Computed properties of CaScS2 (R-3m)

CaScS2 was built from CaYS2 (R-3m) by replacing Y by Sc.

Method
We optimised the atoms and lattice with plane-wave r2SCAN in our DFT code, keeping the symmetry. For comparison we relaxed it with PBEsol (our DFT code).

Computing times, on virtual CPUs of a shared AMD EPYC server
Method | k-points | One run
r2SCAN (our DFT code) | 10×10×10 | 32 s on 1 CPU
PBEsol (our DFT code) | 10×10×10 | 29 s on 1 CPU
SCAN (GPAW) | 10×10×10 | not given
OFR2 (VASP) | 10×10×10 | not given
HSE06 (our DFT code) | 8×8×8 | 65 s on 4 CPUs
One run is the wall time to compute the 4-atom cell from scratch, at fixed geometry with those k-points, plus any analysis of its bands, orbitals and charges, which differs between methods.

The formation energy's elemental references include the S8 molecule. The plasma energy is the unscreened one, from the bands' slopes on the Fermi surface, which was sampled on a fine grid of its own, and not on the k-mesh. It is not the plasmon's energy, which is shifted by transitions between bands. Among metals that have been measured, Drude fits to optical data mostly come within 10% of such values for simple and noble metals. They are up to about 40% lower for transition metals and their compounds, and lower still for strongly correlated ones. The mean over directions is a root mean square. The resistivity is only the part that phonons cause in a perfect, ordered crystal, by the Boltzmann equation with harmonic phonons and no thermal expansion. In tests, half of 74 compounds measured 1.1 to 2 times r2SCAN's value, or 1.2 to 2.1 times PBEsol's, in part from their defects. A quarter measured more, carbides often several times as much, and a few about a third less than was computed. The mean over directions is the inverse of the mean conductivity, and is near a polycrystal's value.

Properties
Property | r2SCAN | PBEsol
Formation energy (eV/atom) | −2.274 | −2.093
Volume per atom (Å³) | 19.95 | 19.25
Resistivity from phonons at 300 K (mean over directions), in μΩ cm | 24.0 | 21.6
Drude plasma energy (mean over directions), in eV | 4.32 | 4.49

It has no band gap in r2SCAN, and the states at the Fermi level are mainly Sc d. It has none in HSE06 either.

Stability
At 0 K, r2SCAN finds no imaginary vibration in a supercell of 256 atoms.

Structure
The crystal is trigonal (R-3m). Its primitive cell in fractional coordinates:
a, b, c = 3.808, 3.808, 6.725 Å; α, β, γ = 106.45°, 106.45°, 60°
S 0.2437 0.2437 0.7312
S 0.7563 0.7563 0.2688
Ca 0 0 0
Sc 0.5 0.5 0.5